Relaxed structures: TiFe3Al2

Films of TiFe3Al2 were cut with (110) or (101) faces. Each has the bulk's composition, and bare surfaces. Indices refer to the conventional cell of the ordered crystal (P4/mmm). On the cubic axes of the simpler crystal in which Al and Ti aren't told apart, (110) is of the type {110} and (101) is of the type {310}. The in-plane lattice was held at the bulk's, and all atoms relaxed.

The (110) surface of TiFe3Al2 (P4/mmm), 12.2 Å film, spin-polarized, relaxed in PBEsol:
36
Lattice="8.5439 0 0 0 4.0782 0 0 0 23.1954" pbc="T T F"
Al 2.853 2.039 6.256
Al 5.691 2.039 6.256
Ti 0 2.039 6.387
Fe 1.518 0 6.622
Fe 7.026 0 6.622
Fe 4.272 0 6.699
Fe 1.421 2.039 8.415
Fe 4.272 2.039 8.356
Fe 7.123 2.039 8.415
Ti 0 0 8.551
Al 2.846 0 8.676
Al 5.698 0 8.676
Fe 1.412 0 10.595
Fe 4.272 0 10.624
Fe 7.132 0 10.595
Ti 0 2.039 10.578
Al 2.856 2.039 10.557
Al 5.688 2.039 10.557
Ti 0 0 12.617
Al 2.856 0 12.639
Al 5.688 0 12.639
Fe 1.412 2.039 12.6
Fe 4.272 2.039 12.571
Fe 7.132 2.039 12.6
Al 2.846 2.039 14.519
Al 5.698 2.039 14.519
Ti 0 2.039 14.645
Fe 1.421 0 14.78
Fe 4.272 0 14.839
Fe 7.123 0 14.78
Fe 4.272 2.039 16.496
Fe 1.518 2.039 16.573
Fe 7.026 2.039 16.573
Ti 0 0 16.808
Al 2.853 0 16.939
Al 5.691 0 16.939

The (101) surface of TiFe3Al2 (P4/mmm), 10.9 Å film, spin-polarized, relaxed in PBEsol (doubtful):
24
Lattice="9.0174 0 0 0 2.8837 0 0 0 23.0143" pbc="T T F"
Al 5.248 0 6.624
Fe 1.226 1.442 6.572
Fe 3.419 1.442 7.343
Ti 8.172 0 7.396
Fe 6.32 1.442 8.223
Al 1.777 0 8.498
Al 4.458 0 9.238
Fe 8.936 1.442 9.16
Ti 7.146 0 10.135
Fe 2.671 1.442 10.209
Al 0.827 0 11.047
Fe 5.373 1.442 11.047
Al 3.58 0 11.967
Fe 8.051 1.442 11.967
Fe 1.735 1.442 12.805
Ti 6.277 0 12.879
Al 8.966 0 13.776
Fe 4.488 1.442 13.854
Al 2.629 0 14.516
Fe 7.104 1.442 14.791
Ti 5.252 0 15.618
Fe 0.988 1.442 15.672
Al 8.176 0 16.39
Fe 3.18 1.442 16.442

The (101) surface of TiFe3Al2 (P4/mmm), 10.9 Å film, spin-polarized, relaxed in r2SCAN (doubtful):
24
Lattice="9.0317 0 0 0 2.9322 0 0 0 23.0143" pbc="T T F"
Fe 1.246 1.466 6.435
Al 5.226 0 6.619
Ti 8.128 0 7.34
Fe 3.407 1.466 7.368
Fe 6.304 1.466 8.189
Al 1.73 0 8.483
Fe 8.933 1.466 9.131
Al 4.5 0 9.25
Ti 7.136 0 10.109
Fe 2.634 1.466 10.31
Al 0.704 0 11.008
Fe 5.387 1.466 11.043
Al 3.71 0 12.006
Fe 8.059 1.466 11.971
Fe 1.779 1.466 12.704
Ti 6.309 0 12.905
Al 8.945 0 13.765
Fe 4.512 1.466 13.883
Al 2.683 0 14.531
Fe 7.141 1.466 14.825
Fe 1.006 1.466 15.646
Ti 5.317 0 15.675
Al 8.219 0 16.395
Fe 3.168 1.466 16.579
